HfRh2Ni (P4/mmm)

This crystal was modelled from TiRh2Ni (P4/mmm) by replacing Ti by Hf.

We optimised the atoms and lattice with plane-wave r2SCAN in our DFT code, keeping the symmetry. We then ran LDA+SOC (VASP) on the result. For comparison we relaxed it with the hybrid HSE06 (our DFT code) and PBEsol (our DFT code).

Computing times, on virtual CPUs of a shared Intel Xeon server
Method | k-points | One run
r2SCAN (our DFT code) | 9×9×10 | 75 s on 1 CPU
r2SCAN (VASP) | 9×9×10 | not given
PBEsol (our DFT code) | 9×9×10 | 57 s on 1 CPU
LDA+SOC (VASP) | 9×9×10 | not given
r2SCAN+rVV10 (our DFT code) | 9×9×10 | 35 s on 1 CPU
HSE06 (our DFT code) | 7×7×8 | 74 s on 2 CPUs
RPA@r2SCAN (VASP) | n/a | not given
One run is the wall time to compute the 4-atom cell from scratch, at fixed geometry with those k-points, plus any analysis of its bands, orbitals and charges, which differs between methods. The RPA's time for a cell covers about twenty starts of its program, on the primitive cell and several k-meshes, which count as one run.

The properties listed below are for a state with no moment on Ni. The Fermi velocity is from interpolated bands, which at times puts it 10 to 20% too low. HSE06 tends to make a metal's bands too wide and its moments too large, so a GGA is often nearer to measurement. The density of states is a broadened average over interpolated bands, and can be 20% or more from the value at the Fermi level itself.

Tetragonal, P4/mmm (No. 123), with a = 3.915 Å, c = 3.726 Å
Hf 1a (0, 0, 0)
Ni 1c (1/2, 1/2, 0)
Rh 2e (0, 1/2, 1/2)

Property | Method and value
Formation energy (eV/atom) | r2SCAN gives −0.687, HSE06 gives −0.765, PBEsol gives −0.664
Volume per atom (Å³) | r2SCAN gives 14.28, HSE06 gives 14.21, PBEsol gives 14.07
Bulk modulus (GPa) | HSE06 gives 225, PBEsol gives 230
Density of states at E_F (states/eV per atom) | r2SCAN gives 0.95, HSE06 gives 0.68, PBEsol gives 1.01, LDA+SOC gives 1.05
Shear modulus (GPa) | HSE06 gives 115, PBEsol gives 114
Debye temperature from elasticity (K) | HSE06 gives 408, PBEsol gives 406
Highest phonon at Γ (cm⁻¹) | r2SCAN gives 227, HSE06 gives 236, PBEsol gives 228
Mean Fermi velocity (10⁵ m/s) | r2SCAN gives 3.3, HSE06 gives 4.4, PBEsol gives 3.2

It has no band gap in r2SCAN, and the states at the Fermi level are mainly Rh d and Ni d. It has none in HSE06 either. The machine-learned potential SevenNet-l3i5 disagrees on the shear modulus, giving 61 GPa.

At 0 K, r2SCAN finds no imaginary vibration at the zone centre. The RPA's numerical error is about 5 meV per atom in a crystal with a clear gap and 15 in one without, or at times three times that, so it doesn't resolve smaller differences. Its formation energies count from magnetic elements whose own energies can be 0.1 to 0.2 eV per atom off. In RPA@r2SCAN (VASP), at the r2SCAN geometry, this crystal's formation energy from the elements is −0.668 eV/atom.